Relaxed structures: SrCa2PbTe4

In SrCa2PbTe4, every Ca atom was replaced by Mg, Zn or Ba. Each began in the structure of SrCa2PbTe4, and the atoms and the lattice relaxed within its symmetry.

SrCa2PbTe4 (P2/m), relaxed in PBEsol (VASP):
{"group": "P2/m", "cell": {"a": 7.859, "b": 4.538, "c": 7.89, "beta": 109.42}, "sites": [["Ca", "1f", 0, 0.5, 0.5], ["Ca", "1g", 0.5, 0, 0.5], ["Pb", "1e", 0.5, 0.5, 0], ["Sr", "1a", 0, 0, 0], ["Te", "2m", 0.2497, 0, 0.7403], ["Te", "2n", 0.2565, 0.5, 0.2615]]}

SrCa2PbTe4 (P2/m), relaxed in HSE06 (VASP):
{"group": "P2/m", "cell": {"a": 7.959, "b": 4.593, "c": 7.984, "beta": 109.45}, "sites": [["Ca", "1f", 0, 0.5, 0.5], ["Ca", "1g", 0.5, 0, 0.5], ["Pb", "1e", 0.5, 0.5, 0], ["Sr", "1a", 0, 0, 0], ["Te", "2m", 0.2499, 0, 0.7411], ["Te", "2n", 0.2564, 0.5, 0.2607]]}

SrCa2PbTe4 (P2/m), relaxed in WC (SIESTA):
{"group": "P2/m", "cell": {"a": 7.858, "b": 4.538, "c": 7.885, "beta": 109.44}, "sites": [["Ca", "1f", 0, 0.5, 0.5], ["Ca", "1g", 0.5, 0, 0.5], ["Pb", "1e", 0.5, 0.5, 0], ["Sr", "1a", 0, 0, 0], ["Te", "2m", 0.2484, 0, 0.7388], ["Te", "2n", 0.2562, 0.5, 0.2625]]}

SrMg2PbTe4 (P2/m), relaxed in HSE06 (VASP):
{"group": "P2/m", "cell": {"a": 7.641, "b": 4.419, "c": 7.745, "beta": 109.39}, "sites": [["Mg", "1f", 0, 0.5, 0.5], ["Mg", "1g", 0.5, 0, 0.5], ["Pb", "1e", 0.5, 0.5, 0], ["Sr", "1a", 0, 0, 0], ["Te", "2m", 0.2436, 0, 0.7189], ["Te", "2n", 0.2641, 0.5, 0.2812]]}

SrMg2PbTe4 (P2/m), relaxed in WC (SIESTA):
{"group": "P2/m", "cell": {"a": 7.611, "b": 4.412, "c": 7.693, "beta": 109.31}, "sites": [["Mg", "1f", 0, 0.5, 0.5], ["Mg", "1g", 0.5, 0, 0.5], ["Pb", "1e", 0.5, 0.5, 0], ["Sr", "1a", 0, 0, 0], ["Te", "2m", 0.2443, 0, 0.7202], ["Te", "2n", 0.2625, 0.5, 0.2797]]}

SrZn2PbTe4 (P2/m), unstable to distortion according to a learned potential, relaxed in HSE06 (VASP):
{"group": "P2/m", "cell": {"a": 7.514, "b": 4.325, "c": 7.744, "beta": 109.7}, "sites": [["Pb", "1e", 0.5, 0.5, 0], ["Sr", "1a", 0, 0, 0], ["Te", "2m", 0.237, 0, 0.7075], ["Te", "2n", 0.2689, 0.5, 0.2889], ["Zn", "1f", 0, 0.5, 0.5], ["Zn", "1g", 0.5, 0, 0.5]]}

SrZn2PbTe4 (P2/m), unstable to distortion according to a learned potential, relaxed in WC (SIESTA):
{"group": "P2/m", "cell": {"a": 7.303, "b": 4.285, "c": 7.624, "beta": 108.52}, "sites": [["Pb", "1e", 0.5, 0.5, 0], ["Sr", "1a", 0, 0, 0], ["Te", "2m", 0.2416, 0, 0.7062], ["Te", "2n", 0.2637, 0.5, 0.2916], ["Zn", "1f", 0, 0.5, 0.5], ["Zn", "1g", 0.5, 0, 0.5]]}

SrBa2PbTe4 (P2/m), relaxed in PBEsol (VASP):
{"group": "P2/m", "cell": {"a": 8.242, "b": 4.765, "c": 8.269, "beta": 109.46}, "sites": [["Ba", "1e", 0.5, 0.5, 0], ["Ba", "1g", 0.5, 0, 0.5], ["Pb", "1f", 0, 0.5, 0.5], ["Sr", "1a", 0, 0, 0], ["Te", "2m", 0.2341, 0, 0.7426], ["Te", "2n", 0.2357, 0.5, 0.2474]]}
